Relaxed structures: RbTeF6

The outermost plane of F on both faces of a (11-20) film of RbTeF6 was replaced by Cl or Br. The film has 16 atoms in its cell. They relaxed, at the in-plane lattice that an earlier step gave it.

A (11-20) film of RbTeF6, about 8 Å thick (on the ordered crystal's own axes), relaxed in PBEsol (Quantum ESPRESSO):
16
Lattice="5.2913 -0.0062 0 -1.3992 6.8258 0 0 0 19.6704" pbc="T T F"
F 3.86 0.815 6.387
F 0.032 6.005 6.387
Te 2.646 -0.003 7.73
F 1.644 1.74 7.745
F 2.248 5.079 7.745
Rb -0.7 3.413 8.065
F 3.861 0.756 9.16
F 0.032 6.064 9.16
F 0.731 2.651 10.511
F 3.161 4.169 10.511
Rb 0 0 11.605
F 2.948 1.667 11.926
Te 1.946 3.41 11.941
F 0.944 5.153 11.926
F 0.732 2.592 13.283
F 3.16 4.228 13.283

A (11-20) film of RbTeF6, about 8 Å thick (on the ordered crystal's own axes), with Cl for the outermost F, relaxed in PBEsol (Quantum ESPRESSO):
16
Lattice="5.2913 -0.0062 0 -1.3992 6.8258 0 0 0 19.8945" pbc="T T F"
Cl 3.984 1.214 5.951
Cl -0.092 5.606 5.951
Te 2.646 -0.003 7.592
F 1.467 1.615 7.802
F 2.425 5.205 7.802
Rb -0.7 3.413 8.505
F 3.749 0.793 9.084
F 0.143 6.026 9.084
F 0.843 2.613 10.811
F 3.049 4.206 10.811
Rb 0 0 11.389
F 3.124 1.792 12.093
F 0.768 5.028 12.093
Te 1.946 3.41 12.302
Cl 0.608 2.193 13.943
Cl 3.284 4.627 13.943

A (11-20) film of RbTeF6, about 8 Å thick (on the ordered crystal's own axes), with Br for the outermost F, relaxed in PBEsol (Quantum ESPRESSO):
16
Lattice="5.2913 -0.0062 0 -1.3992 6.8258 0 0 0 19.8945" pbc="T T F"
Br 3.795 2.106 6.042
Br 0.097 4.714 6.042
Te 2.646 -0.003 7.423
F 1.033 1.127 7.773
F 2.86 5.693 7.773
F 3.388 1.016 8.979
F 0.504 5.803 8.979
Rb -0.7 3.413 9.084
Rb 0 0 10.811
F 1.203 2.39 10.916
F 2.689 4.429 10.916
F 3.559 2.28 12.121
F 0.333 4.54 12.121
Te 1.946 3.41 12.471
Br 0.797 1.301 13.852
Br 3.095 5.519 13.852
